Computed properties of CdTiCSe (R3m)

CdTiCSe was modelled from CdGeCSe (R3m; itself made from InSb by substitution) by replacing Ge by Ti.

Method
VASP relaxed the cell in PBEsol, with PBE PAW potentials (C, Ti_sv, Se, Cd), a 520 eV cutoff, Gaussian smearing of 0.1 eV. A copy was also relaxed with the machine-learned potential PET-MAD-S 1.6.

Computing times, on virtual CPUs of a shared server
Method | k-points | One run
PBEsol (VASP) | 12×12×12 | 2.6 min on 1 CPU
PET-MAD-S 1.6 | n/a | under 1 s on 1 CPU
One run is the wall time to compute the 4-atom cell from scratch, at fixed geometry with those k-points, plus any analysis of its bands, orbitals and charges, which differs between methods.

The formation energy's elemental references include diamond-cubic C.

Structure
The crystal is trigonal (R3m). Its primitive cell in POSCAR format:
CdTiCSe
1.0
3.5751 0 0
-1.7875 -3.0961 0
0 2.0641 -6.5994
C Ti Se Cd
1 1 1 1
Direct
0.6339 0.2679 0.9018
0.9855 0.971 0.9566
0.1072 0.2144 0.3216
0.5233 0.0467 0.57

Ti has 3 C at 2.10 and 1 Se at 2.41 Å; Cd has 1 C at 2.19 and 3 Se at 2.64 Å.

Stability
At 0 K, PET-MAD-S 1.6 finds no imaginary vibration in a supercell of 16 atoms.

Properties
Property | Method and value
Band gap (eV) | PBEsol gives 0.17
Formation energy (eV/atom) | PBEsol gives −0.043, PET-MAD-S 1.6 gives −0.244
Volume per atom (Å³) | PBEsol gives 18.26, PET-MAD-S 1.6 gives 18.52
Bulk modulus (GPa) | PET-MAD-S 1.6 gives 102